Relaxed structures: LiAlO2

One point defect at a time was put into LiAlO2: O vacancy; Al vacancy; Al interstitial. The perfect cell has 32 atoms. Its lattice was held, and the atoms relaxed.

A neutral Al interstitial in LiAlO2 (P41212), 32-atom cell, relaxed in PBEsol (VASP):
33
Lattice="-5.1732 5.1732 0 -5.1732 -5.1732 0 5.1732 0 6.2648" pbc="T T T"
Li -5.932 -1.624 0.041
Al -4.254 0.946 0.009
O -4.175 -0.813 0.139
O -6.045 1.403 0.119
O -4.463 4.101 0.126
Li -5.417 2.824 1.289
O -3.715 -3.322 1.422
Al -7.283 0.847 1.433
O -3.637 1.835 1.398
Al -3.251 3.712 1.507
Al -3.532 -1.558 1.611
Li -1.687 1.437 1.624
O -1.793 -1.297 1.711
O -6.641 -1.888 1.769
O 0.749 -1.23 2.928
O -4.287 -0.984 3.093
O -6.304 0.867 3.054
Li 0.869 0.927 3.148
Li -4.157 1.053 3.118
Al -6.052 -1.005 3.163
Al -0.964 -0.897 3.236
O -1.04 0.848 3.448
Al -1.73 -3.543 4.608
O -1.598 -1.779 4.604
Li 1.551 -1.625 4.648
O -1.627 3.482 4.591
Li -3.601 -1.657 4.753
O 1.682 1.456 4.774
Al -1.734 1.721 4.799
O -3.484 1.495 4.869
O -0.859 -4.06 6.06
Li 3.953 -0.783 6.184
Al -4.282 0.73 6.262
